Relaxed structures: TaWCN

Superlattices of TaWCN and NbWCN were built with (010) interfaces. Each has n planes of Ta and then n of Nb, and n was varied. Indices refer to the conventional cell of the ordered crystal (Pmm2). Each stands free: its atoms and lattice relaxed, so the two kinds of layer share one in-plane lattice. The two pure crystals are given unstrained, in the same structure.

TaWCN (Pmm2), relaxed in r2SCAN (VASP):
{"group": "Pmm2", "cell": {"a": 2.862, "b": 2.936, "c": 10.142}, "sites": [["C", "1a", 0, 0, 0.0803], ["C", "1b", 0, 0.5, 0.8318], ["N", "1a", 0, 0, 0.585], ["N", "1b", 0, 0.5, 0.3359], ["Ta", "1c", 0.5, 0, 0.2491], ["Ta", "1d", 0.5, 0.5, 0.5018], ["W", "1c", 0.5, 0, 0.7513], ["W", "1d", 0.5, 0.5, 0.9981]]}

TaNbW2C2N2 (Pmm2), 1 + 1 superlattice, relaxed in PBEsol (VASP):
{"group": "Pmm2", "cell": {"a": 2.845, "b": 2.918, "c": 10.11}, "sites": [["C", "1a", 0, 0, 0.0791], ["C", "1b", 0, 0.5, 0.8318], ["N", "1a", 0, 0, 0.5852], ["N", "1b", 0, 0.5, 0.3373], ["Nb", "1c", 0.5, 0, 0.25], ["Ta", "1d", 0.5, 0.5, 0.5016], ["W", "1c", 0.5, 0, 0.7508], ["W", "1d", 0.5, 0.5, 0.9975]]}

TaNbW2C2N2 (Pm), 2 + 2 superlattice, relaxed in PBEsol (VASP):
{"group": "Pm", "cell": {"a": 5.839, "b": 2.845, "c": 10.107, "beta": 90.0}, "sites": [["C", "1a", 0.2501, 0, 0.168], ["C", "1a", 0.5001, 0, 0.9198], ["C", "1a", 0.75, 0, 0.1685], ["C", "1a", 0.9999, 0, 0.9209], ["N", "1a", 0.0023, 0, 0.414], ["N", "1a", 0.2521, 0, 0.6632], ["N", "1a", 0.4978, 0, 0.414], ["N", "1a", 0.7479, 0, 0.6652], ["Nb", "1b", 0.7498, 0.5, 0.4982], ["Nb", "1b", 0.9996, 0.5, 0.7503], ["Ta", "1b", 0.2502, 0.5, 0.4977], ["Ta", "1b", 0.5003, 0.5, 0.7503], ["W", "1b", 0.0003, 0.5, 0.2494], ["W", "1b", 0.2498, 0.5, 0.0022], ["W", "1b", 0.4997, 0.5, 0.2493], ["W", "1b", 0.7502, 0.5, 0.0024]]}

TaNbW2C2N2 (Pmm2), 3 + 3 superlattice, relaxed in r2SCAN (VASP):
{"group": "Pmm2", "cell": {"a": 2.859, "b": 8.806, "c": 10.163}, "sites": [["C", "1a", 0, 0, 0.0806], ["C", "1b", 0, 0.5, 0.8311], ["C", "2g", 0, 0.1665, 0.832], ["C", "2g", 0, 0.3335, 0.0789], ["N", "1a", 0, 0, 0.5852], ["N", "1b", 0, 0.5, 0.3357], ["N", "2g", 0, 0.1651, 0.337], ["N", "2g", 0, 0.3313, 0.5859], ["Nb", "1d", 0.5, 0.5, 0.5014], ["Nb", "2h", 0.5, 0.3339, 0.2494], ["Ta", "1c", 0.5, 0, 0.2497], ["Ta", "2h", 0.5, 0.1664, 0.5019], ["W", "1c", 0.5, 0, 0.7513], ["W", "1d", 0.5, 0.5, 0.9972], ["W", "2h", 0.5, 0.1668, 0.998], ["W", "2h", 0.5, 0.3329, 0.7507]]}

TaNbW2C2N2 (Pmm2), 3 + 3 superlattice, relaxed in PBEsol (VASP):
{"group": "Pmm2", "cell": {"a": 2.845, "b": 8.756, "c": 10.109}, "sites": [["C", "1a", 0, 0, 0.0803], ["C", "1b", 0, 0.5, 0.8314], ["C", "2g", 0, 0.1666, 0.832], ["C", "2g", 0, 0.3335, 0.0791], ["N", "1a", 0, 0, 0.5853], ["N", "1b", 0, 0.5, 0.3357], ["N", "2g", 0, 0.1655, 0.3367], ["N", "2g", 0, 0.3318, 0.586], ["Nb", "1d", 0.5, 0.5, 0.5017], ["Nb", "2h", 0.5, 0.3339, 0.2497], ["Ta", "1c", 0.5, 0, 0.2498], ["Ta", "2h", 0.5, 0.1666, 0.502], ["W", "1c", 0.5, 0, 0.751], ["W", "1d", 0.5, 0.5, 0.9973], ["W", "2h", 0.5, 0.1668, 0.9978], ["W", "2h", 0.5, 0.333, 0.7505]]}

NbWCN (Pmm2), relaxed in r2SCAN (VASP):
{"group": "Pmm2", "cell": {"a": 2.855, "b": 2.937, "c": 10.174}, "sites": [["C", "1a", 0, 0, 0.079], ["C", "1b", 0, 0.5, 0.8316], ["N", "1a", 0, 0, 0.5871], ["N", "1b", 0, 0.5, 0.3359], ["Nb", "1c", 0.5, 0, 0.2495], ["Nb", "1d", 0.5, 0.5, 0.5022], ["W", "1c", 0.5, 0, 0.7507], ["W", "1d", 0.5, 0.5, 0.9974]]}

NbWCN (Pmm2), relaxed in PBEsol (VASP):
{"group": "Pmm2", "cell": {"a": 2.84, "b": 2.919, "c": 10.117}, "sites": [["C", "1a", 0, 0, 0.0792], ["C", "1b", 0, 0.5, 0.8317], ["N", "1a", 0, 0, 0.5868], ["N", "1b", 0, 0.5, 0.3358], ["Nb", "1c", 0.5, 0, 0.2499], ["Nb", "1d", 0.5, 0.5, 0.5022], ["W", "1c", 0.5, 0, 0.7503], ["W", "1d", 0.5, 0.5, 0.9974]]}
